Relaxed structures: ZnCd3S4

A uniaxial stress strained ZnCd3S4 along [001]. Positive strain is tensile. Indices refer to the conventional cell of the ordered crystal (Cm). On the hexagonal axes of the simpler crystal in which Zn and Cd aren't told apart, [001] is of the type <10-10>. The atoms and the rest of the lattice relaxed, so that the only stress is the imposed one.

ZnCd3S4 (Cm), relaxed in PBEsol (GPAW):
{"group": "Cm", "cell": {"a": 14.913, "b": 4.02, "c": 6.99, "beta": 117.77}, "sites": [["Cd", "2a", 0.0073, 0, 0.6723], ["Cd", "2a", 0.249, 0, 0.5803], ["Cd", "2a", 0.4961, 0, 0.1635], ["S", "2a", 0.1869, 0.5, 0.3366], ["S", "2a", 0.198, 0, 0.8802], ["S", "2a", 0.4279, 0.5, 0.2662], ["S", "2a", 0.4383, 0, 0.7681], ["Zn", "2a", 0.2504, 0.5, 0.0868]]}

ZnCd3S4 (Cm), +1% uniaxial strain along [001], relaxed in PBEsol (GPAW):
{"group": "Cm", "cell": {"a": 14.918, "b": 4.001, "c": 7.06, "beta": 118.07}, "sites": [["Cd", "2a", 0.004, 0.5, 0.8368], ["Cd", "2a", 0.2515, 0.5, 0.42], ["Cd", "2a", 0.4933, 0.5, 0.3282], ["S", "2a", 0.0616, 0.5, 0.2294], ["S", "2a", 0.0716, 0, 0.7315], ["S", "2a", 0.3019, 0.5, 0.1215], ["S", "2a", 0.3126, 0, 0.665], ["Zn", "2a", 0.2497, 0, 0.9137]]}

ZnCd3S4 (Cm), +2% uniaxial strain along [001], relaxed in PBEsol (GPAW):
{"group": "Cm", "cell": {"a": 14.922, "b": 3.983, "c": 7.13, "beta": 118.37}, "sites": [["Cd", "2a", 0.0062, 0, 0.6713], ["Cd", "2a", 0.2481, 0, 0.5797], ["Cd", "2a", 0.496, 0, 0.1629], ["S", "2a", 0.1878, 0.5, 0.3334], ["S", "2a", 0.1983, 0, 0.8769], ["S", "2a", 0.4289, 0.5, 0.2707], ["S", "2a", 0.4385, 0, 0.7731], ["Zn", "2a", 0.2503, 0.5, 0.0859]]}

ZnCd3S4 (Cm), +3% uniaxial strain along [001], relaxed in PBEsol (GPAW):
{"group": "Cm", "cell": {"a": 14.925, "b": 3.966, "c": 7.2, "beta": 118.68}, "sites": [["Cd", "2a", 0.0056, 0, 0.6708], ["Cd", "2a", 0.2476, 0, 0.5794], ["Cd", "2a", 0.4959, 0, 0.1627], ["S", "2a", 0.1882, 0.5, 0.332], ["S", "2a", 0.1985, 0, 0.8755], ["S", "2a", 0.4294, 0.5, 0.2729], ["S", "2a", 0.4386, 0, 0.7753], ["Zn", "2a", 0.2502, 0.5, 0.0854]]}

ZnCd3S4 (Cm), +3% uniaxial strain along [001], other dimensions held, relaxed in PBEsol (GPAW):
{"group": "Cm", "cell": {"a": 15.011, "b": 4.02, "c": 7.2, "beta": 118.48}, "sites": [["Cd", "2a", 0.0054, 0, 0.6707], ["Cd", "2a", 0.2481, 0, 0.5797], ["Cd", "2a", 0.4959, 0, 0.1625], ["S", "2a", 0.1882, 0.5, 0.3342], ["S", "2a", 0.1981, 0, 0.8767], ["S", "2a", 0.4293, 0.5, 0.2707], ["S", "2a", 0.4388, 0, 0.7735], ["Zn", "2a", 0.2503, 0.5, 0.086]]}
